Relaxed structures: TaAl3

Shear strain was applied to TaAl3 between [100] and [001]. The strain is the decrease of the right angle between them, in hundredths of a radian. Only the atoms relaxed in the strained cells.

TaAl3 (I4/mmm), +0.75% shear strain between [100] and [001], relaxed in r2SCAN (our DFT code):
{"group": "C2/m", "cell": {"a": 9.303, "b": 3.836, "c": 3.836, "beta": 113.92}, "sites": [["Al", "2d", 0, 0.5, 0.5], ["Al", "4i", 0.25, 0.5, 0.2497], ["Ta", "2a", 0, 0, 0]]}

TaAl3 (I4/mmm), +0.75% shear strain between [100] and [001], relaxed in PBEsol (our DFT code):
{"group": "C2/m", "cell": {"a": 9.298, "b": 3.829, "c": 3.829, "beta": 113.89}, "sites": [["Al", "2d", 0, 0.5, 0.5], ["Al", "4i", 0.25, 0.5, 0.2497], ["Ta", "2a", 0, 0, 0]]}

TaAl3 (I4/mmm), +0.75% shear strain between [100] and [001], relaxed in LDA (GPAW):
{"group": "C2/m", "cell": {"a": 9.236, "b": 3.799, "c": 3.799, "beta": 113.86}, "sites": [["Al", "2d", 0, 0.5, 0.5], ["Al", "4i", 0.25, 0.5, 0.2497], ["Ta", "2a", 0, 0, 0]]}

TaAl3 (I4/mmm), +0.75% shear strain between [100] and [001], relaxed in OFR2 (VASP):
{"group": "C2/m", "cell": {"a": 9.276, "b": 3.826, "c": 3.826, "beta": 113.93}, "sites": [["Al", "2d", 0, 0.5, 0.5], ["Al", "4i", 0.25, 0.5, 0.2497], ["Ta", "2a", 0, 0, 0]]}

TaAl3 (I4/mmm), +0.75% shear strain between [100] and [001], relaxed in rSCAN (VASP):
{"group": "C2/m", "cell": {"a": 9.302, "b": 3.834, "c": 3.834, "beta": 113.91}, "sites": [["Al", "2d", 0, 0.5, 0.5], ["Al", "4i", 0.25, 0.5, 0.2497], ["Ta", "2a", 0, 0, 0]]}

TaAl3 (I4/mmm), +0.75% shear strain between [100] and [001], relaxed in HSE06 (our DFT code):
{"group": "C2/m", "cell": {"a": 9.324, "b": 3.835, "c": 3.835, "beta": 113.86}, "sites": [["Al", "2d", 0, 0.5, 0.5], ["Al", "4i", 0.25, 0.5, 0.2496], ["Ta", "2a", 0, 0, 0]]}

TaAl3 (I4/mmm), +1.5% shear strain between [100] and [001], relaxed in r2SCAN (our DFT code):
{"group": "C2/m", "cell": {"a": 9.277, "b": 3.836, "c": 3.836, "beta": 113.56}, "sites": [["Al", "2d", 0, 0.5, 0.5], ["Al", "4i", 0.25, 0.5, 0.2493], ["Ta", "2a", 0, 0, 0]]}

TaAl3 (I4/mmm), +1.5% shear strain between [100] and [001], relaxed in PBEsol (our DFT code):
{"group": "C2/m", "cell": {"a": 9.272, "b": 3.829, "c": 3.829, "beta": 113.53}, "sites": [["Al", "2d", 0, 0.5, 0.5], ["Al", "4i", 0.25, 0.5, 0.2493], ["Ta", "2a", 0, 0, 0]]}

TaAl3 (I4/mmm), +1.5% shear strain between [100] and [001], relaxed in LDA (GPAW):
{"group": "C2/m", "cell": {"a": 9.21, "b": 3.799, "c": 3.799, "beta": 113.5}, "sites": [["Al", "2d", 0, 0.5, 0.5], ["Al", "4i", 0.25, 0.5, 0.2494], ["Ta", "2a", 0, 0, 0]]}

TaAl3 (I4/mmm), +1.5% shear strain between [100] and [001], relaxed in OFR2 (VASP):
{"group": "C2/m", "cell": {"a": 9.25, "b": 3.826, "c": 3.826, "beta": 113.57}, "sites": [["Al", "2d", 0, 0.5, 0.5], ["Al", "4i", 0.25, 0.5, 0.2494], ["Ta", "2a", 0, 0, 0]]}

TaAl3 (I4/mmm), +1.5% shear strain between [100] and [001], relaxed in rSCAN (VASP):
{"group": "C2/m", "cell": {"a": 9.276, "b": 3.834, "c": 3.834, "beta": 113.55}, "sites": [["Al", "2d", 0, 0.5, 0.5], ["Al", "4i", 0.25, 0.5, 0.2493], ["Ta", "2a", 0, 0, 0]]}

TaAl3 (I4/mmm), +1.5% shear strain between [100] and [001], relaxed in HSE06 (our DFT code):
{"group": "C2/m", "cell": {"a": 9.297, "b": 3.835, "c": 3.835, "beta": 113.5}, "sites": [["Al", "2d", 0, 0.5, 0.5], ["Al", "4i", 0.25, 0.5, 0.2492], ["Ta", "2a", 0, 0, 0]]}

TaAl3 (I4/mmm), +2.25% shear strain between [100] and [001], relaxed in r2SCAN (our DFT code):
{"group": "C2/m", "cell": {"a": 9.251, "b": 3.836, "c": 3.836, "beta": 113.2}, "sites": [["Al", "2d", 0, 0.5, 0.5], ["Al", "4i", 0.25, 0.5, 0.249], ["Ta", "2a", 0, 0, 0]]}

TaAl3 (I4/mmm), +2.25% shear strain between [100] and [001], relaxed in PBEsol (our DFT code):
{"group": "C2/m", "cell": {"a": 9.246, "b": 3.829, "c": 3.829, "beta": 113.17}, "sites": [["Al", "2d", 0, 0.5, 0.5], ["Al", "4i", 0.25, 0.5, 0.249], ["Ta", "2a", 0, 0, 0]]}

TaAl3 (I4/mmm), +2.25% shear strain between [100] and [001], relaxed in LDA (GPAW):
{"group": "C2/m", "cell": {"a": 9.184, "b": 3.799, "c": 3.799, "beta": 113.14}, "sites": [["Al", "2d", 0, 0.5, 0.5], ["Al", "4i", 0.25, 0.5, 0.249], ["Ta", "2a", 0, 0, 0]]}

TaAl3 (I4/mmm), +2.25% shear strain between [100] and [001], relaxed in OFR2 (VASP):
{"group": "C2/m", "cell": {"a": 9.224, "b": 3.826, "c": 3.826, "beta": 113.21}, "sites": [["Al", "2d", 0, 0.5, 0.5], ["Al", "4i", 0.25, 0.5, 0.2491], ["Ta", "2a", 0, 0, 0]]}

TaAl3 (I4/mmm), +2.25% shear strain between [100] and [001], relaxed in rSCAN (VASP):
{"group": "C2/m", "cell": {"a": 9.249, "b": 3.834, "c": 3.834, "beta": 113.19}, "sites": [["Al", "2d", 0, 0.5, 0.5], ["Al", "4i", 0.25, 0.5, 0.249], ["Ta", "2a", 0, 0, 0]]}

TaAl3 (I4/mmm), +2.25% shear strain between [100] and [001], relaxed in HSE06 (our DFT code):
{"group": "C2/m", "cell": {"a": 9.271, "b": 3.835, "c": 3.836, "beta": 113.14}, "sites": [["Al", "2d", 0, 0.5, 0.5], ["Al", "4i", 0.25, 0.5, 0.2488], ["Ta", "2a", 0, 0, 0]]}
